Triclinic Li4TeS3 from first principles

Li4TeS3 was modelled from NaSe (P-1) by replacing Se by S, then replacing Na by Li, then replacing 25% of the S by Te in an ordered pattern.

Structure relaxed by r2SCAN in our DFT code. Also run on that structure: G0W0@HSE06 (VASP). Relaxed separately: PBEsol (our DFT code).

Computing times, on virtual CPUs of a shared AMD EPYC server
Method | k-points | One run
r2SCAN (our DFT code) | 6×5×5 | 69 s on 1 CPU
PBEsol (our DFT code) | 6×5×5 | 47 s on 1 CPU
r2SCAN+D3(BJ)-ATM (our DFT code) | 6×5×5 | 46 s on 1 CPU
B1WC (VASP) | 4×3×3 | not given
HSE06 (our DFT code) | 4×3×3 | 43 s on 1 CPU
G0W0@HSE06 (VASP) | 4×4×3 | not given
evGW0@r2SCAN (VASP) | 4×4×3 | not given
One run is the wall time to compute the 8-atom cell from scratch, at fixed geometry with those k-points, plus any analysis of its bands, orbitals and charges, which differs between methods.

The G0W0@HSE06 gap is rough, as its basis and k-mesh aren't fully converged. Spin-orbit coupling is left out of the properties listed below, though the crystal holds Te. The formation energy's elemental references include the S8 molecule.

The crystal is triclinic (P1). Its primitive cell in POSCAR format:
Li4TeS3
1.0
-1.9678 -3.946 -0.0814
-2.7645 1.8288 -4.8936
3.7849 -2.0392 -4.825
Li Te S
4 1 3
Direct
0.6301 0.7524 0.0169
0.1814 0.2472 0.4891
0.3611 0.1873 0.9924
0.8273 0.7899 0.4768
0.8945 0.4159 0.822
0.3458 0.8928 0.314
0.1181 0.6188 0.2006
0.6416 0.0957 0.6883

Property | Method and value
Band gap (eV) | r2SCAN gives 1.60, G0W0@HSE06 gives 3.19, PBEsol gives 1.17
Formation energy (eV/atom) | r2SCAN gives −0.998, PBEsol gives −0.882
Volume per atom (Å³) | r2SCAN gives 20.35, PBEsol gives 19.49
Mean static permittivity | r2SCAN gives 10.4

In r2SCAN the gap is indirect; the valence edge is mainly S p and Te p; the conduction edge is mainly S p and Te p. The self-consistent evGW0@r2SCAN in the program VASP gives a band gap of 3.20 eV.

At 0 K, r2SCAN finds no imaginary vibration at the zone centre. Its r2SCAN energy of mixing from LiS and LiTe in the P-1 structure is +30 meV/atom.